Relaxed structures: Fe3Ge

In Fe3Ge, one Fe atom in 24 was replaced by Nb or Ir. All runs used one cell of 32 atoms, in which the atoms and the lattice relaxed.

Nb substituting for Fe in Fe3Ge (Pm-3m), 1 in 24, spin-polarized, relaxed in r2SCAN:
{"group": "P4/mmm", "cell": {"a": 7.361, "c": 7.411}, "sites": [["Fe", "1b", 0, 0, 0.5], ["Fe", "1c", 0.5, 0.5, 0], ["Fe", "1d", 0.5, 0.5, 0.5], ["Fe", "2e", 0, 0.5, 0.5], ["Fe", "2f", 0, 0.5, 0], ["Fe", "8s", 0, 0.2581, 0.2562], ["Fe", "8t", 0.253, 0.5, 0.2517], ["Ge", "4j", 0.2557, 0.2557, 0], ["Ge", "4k", 0.2514, 0.2514, 0.5], ["Nb", "1a", 0, 0, 0]]}

Nb substituting for Fe in Fe3Ge (Pm-3m), 1 in 24, spin-polarized, relaxed in PBEsol:
{"group": "P4/mmm", "cell": {"a": 7.228, "c": 7.209}, "sites": [["Fe", "1b", 0, 0, 0.5], ["Fe", "1c", 0.5, 0.5, 0], ["Fe", "1d", 0.5, 0.5, 0.5], ["Fe", "2e", 0, 0.5, 0.5], ["Fe", "2f", 0, 0.5, 0], ["Fe", "8s", 0, 0.258, 0.2548], ["Fe", "8t", 0.2514, 0.5, 0.2531], ["Ge", "4j", 0.2585, 0.2585, 0], ["Ge", "4k", 0.2502, 0.2502, 0.5], ["Nb", "1a", 0, 0, 0]]}

Nb substituting for Fe in Fe3Ge (Pm-3m), 1 in 24, spin-polarized, relaxed in HSE06:
{"group": "P4/mmm", "cell": {"a": 7.452, "c": 7.478}, "sites": [["Fe", "1b", 0, 0, 0.5], ["Fe", "1c", 0.5, 0.5, 0], ["Fe", "1d", 0.5, 0.5, 0.5], ["Fe", "2e", 0, 0.5, 0.5], ["Fe", "2f", 0, 0.5, 0], ["Fe", "8s", 0, 0.2572, 0.257], ["Fe", "8t", 0.2528, 0.5, 0.2504], ["Ge", "4j", 0.2537, 0.2537, 0], ["Ge", "4k", 0.2519, 0.2519, 0.5], ["Nb", "1a", 0, 0, 0]]}

Ir substituting for Fe in Fe3Ge (Pm-3m), 1 in 24, spin-polarized, relaxed in r2SCAN:
{"group": "P4/mmm", "cell": {"a": 7.335, "c": 7.406}, "sites": [["Fe", "1b", 0, 0, 0.5], ["Fe", "1c", 0.5, 0.5, 0], ["Fe", "1d", 0.5, 0.5, 0.5], ["Fe", "2e", 0, 0.5, 0.5], ["Fe", "2f", 0, 0.5, 0], ["Fe", "8s", 0, 0.2538, 0.2563], ["Fe", "8t", 0.2506, 0.5, 0.2471], ["Ge", "4j", 0.2493, 0.2493, 0], ["Ge", "4k", 0.2528, 0.2528, 0.5], ["Ir", "1a", 0, 0, 0]]}

Ir substituting for Fe in Fe3Ge (Pm-3m), 1 in 24, spin-polarized, relaxed in PBEsol:
{"group": "P4/mmm", "cell": {"a": 7.156, "c": 7.291}, "sites": [["Fe", "1b", 0, 0, 0.5], ["Fe", "1c", 0.5, 0.5, 0], ["Fe", "1d", 0.5, 0.5, 0.5], ["Fe", "2e", 0, 0.5, 0.5], ["Fe", "2f", 0, 0.5, 0], ["Fe", "8s", 0, 0.2546, 0.2568], ["Fe", "8t", 0.2506, 0.5, 0.2493], ["Ge", "4j", 0.251, 0.251, 0], ["Ge", "4k", 0.2518, 0.2518, 0.5], ["Ir", "1a", 0, 0, 0]]}

Ir substituting for Fe in Fe3Ge (Pm-3m), 1 in 24, spin-polarized, relaxed in HSE06:
{"group": "P4/mmm", "cell": {"a": 7.422, "c": 7.511}, "sites": [["Fe", "1b", 0, 0, 0.5], ["Fe", "1c", 0.5, 0.5, 0], ["Fe", "1d", 0.5, 0.5, 0.5], ["Fe", "2e", 0, 0.5, 0.5], ["Fe", "2f", 0, 0.5, 0], ["Fe", "8s", 0, 0.2517, 0.2565], ["Fe", "8t", 0.2496, 0.5, 0.2461], ["Ge", "4j", 0.2473, 0.2473, 0], ["Ge", "4k", 0.253, 0.253, 0.5], ["Ir", "1a", 0, 0, 0]]}
